Relaxed structures: SrAg2S2

In SrAg2S2, every Ag atom was replaced by Na or Cu. Each began in the structure of SrAg2S2, and the atoms and the lattice relaxed within its symmetry.

SrAg2S2 (I4/mmm), relaxed in PBEsol+D3 (GPAW):
{"group": "I4/mmm", "cell": {"a": 3.874, "c": 13.281}, "sites": [["Ag", "4d", 0, 0.5, 0.25], ["S", "4e", 0, 0, 0.3855], ["Sr", "2a", 0, 0, 0]]}

SrAg2S2 (I4/mmm), relaxed in r2SCAN (GPAW):
{"group": "I4/mmm", "cell": {"a": 3.954, "c": 13.745}, "sites": [["Ag", "4d", 0, 0.5, 0.25], ["S", "4e", 0, 0, 0.384], ["Sr", "2a", 0, 0, 0]]}

SrAg2S2 (I4/mmm), relaxed in optB88-vdW (SIESTA):
{"group": "I4/mmm", "cell": {"a": 3.989, "c": 13.729}, "sites": [["Ag", "4d", 0, 0.5, 0.25], ["S", "4e", 0, 0, 0.3865], ["Sr", "2a", 0, 0, 0]]}

SrCu2S2 (I4/mmm), relaxed in PBEsol (VASP):
{"group": "I4/mmm", "cell": {"a": 3.741, "c": 12.291}, "sites": [["Cu", "4d", 0, 0.5, 0.25], ["S", "4e", 0, 0, 0.3679], ["Sr", "2a", 0, 0, 0]]}

SrCu2S2 (I4/mmm), relaxed in PBEsol+D3 (GPAW):
{"group": "I4/mmm", "cell": {"a": 3.701, "c": 12.257}, "sites": [["Cu", "4d", 0, 0.5, 0.25], ["S", "4e", 0, 0, 0.3694], ["Sr", "2a", 0, 0, 0]]}

SrCu2S2 (I4/mmm), relaxed in r2SCAN (GPAW):
{"group": "I4/mmm", "cell": {"a": 3.779, "c": 12.552}, "sites": [["Cu", "4d", 0, 0.5, 0.25], ["S", "4e", 0, 0, 0.3677], ["Sr", "2a", 0, 0, 0]]}

SrCu2S2 (I4/mmm), relaxed in optB88-vdW (SIESTA):
{"group": "I4/mmm", "cell": {"a": 3.805, "c": 12.593}, "sites": [["Cu", "4d", 0, 0.5, 0.25], ["S", "4e", 0, 0, 0.3708], ["Sr", "2a", 0, 0, 0]]}

SrNa2S2 (I4/mmm), held on the lattice of SrAg2S2, relaxed in PBEsol (VASP):
{"group": "I4/mmm", "cell": {"a": 3.921, "c": 13.319}, "sites": [["Na", "4d", 0, 0.5, 0.25], ["S", "4e", 0, 0, 0.3824], ["Sr", "2a", 0, 0, 0]]}
